Crystal record: Al9Ga3N2 (P-3m1)

This crystal was built from Sc9In3N2 (P-3m1) by replacing Sc by Al, then replacing In by Ga.

The geometry is from r2SCAN (our DFT code, 500 eV cutoff) under symmetry constraints. Values from the hybrid HSE06 (our DFT code) and the machine-learned potential SevenNet-l3i5 follow a separate relaxation.

Computing times, on virtual CPUs of a shared Intel Xeon server
Method | k-points | One run
r2SCAN (our DFT code) | 6×6×4 | 2.5 min on 1 CPU
r2SCAN (VASP) | 6×6×4 | not given
MS-B86bl (VASP) | 6×6×4 | not given
r2SCAN+D3(BJ) (our DFT code) | 6×6×4 | 2 min on 1 CPU
HSEsol (our DFT code) | 6×6×4 | 2.1 min on 4 CPUs
HSE06 (our DFT code) | 6×6×4 | 2.4 min on 4 CPUs
SevenNet-l3i5 | n/a | 2.1 s on 1 CPU
One run is the wall time to compute the 14-atom cell from scratch, at fixed geometry with those k-points, plus any analysis of its bands, orbitals and charges, which differs between methods.

A machine-learned potential finds that this structure, once disturbed, distorts and gains at least 41 meV per atom. HSE06 tends to make a metal's bands too wide and its moments too large, so a GGA is often nearer to measurement. The density of states is a broadened average over interpolated bands, and can be 20% or more from the value at the Fermi level itself.

The crystal is trigonal (P-3m1). Its primitive cell in POSCAR format:
Al9Ga3N2
1.0
5.9323 0 0
-2.9662 5.1375 0
0 0 7.136
N Al Ga
2 9 3
Direct
0.3333 0.6667 0.9095
0.6667 0.3333 0.0905
0.5 0 0
0 0.5 0
0.5 0.5 0
0.1658 0.8342 0.3422
0.8342 0.1658 0.6578
0.1658 0.3316 0.3422
0.8342 0.6684 0.6578
0.6684 0.8342 0.3422
0.3316 0.1658 0.6578
0 0 0
0.3333 0.6667 0.6353
0.6667 0.3333 0.3647

At 0 K, HSE06 finds it unstable, with imaginary vibration at the zone centre (down to 156i cm⁻¹).

Property | r2SCAN | HSE06 | SevenNet-l3i5
Formation energy (eV/atom) | −0.059 | −0.046 | −0.098
Volume per atom (Å³) | 15.53 | 15.74 | 15.28
Bulk modulus (GPa) | n/a | 89 | 60
Density of states within 0.4 eV of E_F (states/eV per atom) | 0.31 | 0.28 | n/a
Highest phonon at Γ (cm⁻¹) | n/a | 812 | 892

It has no band gap in r2SCAN. It has none in HSEsol or HSE06 either.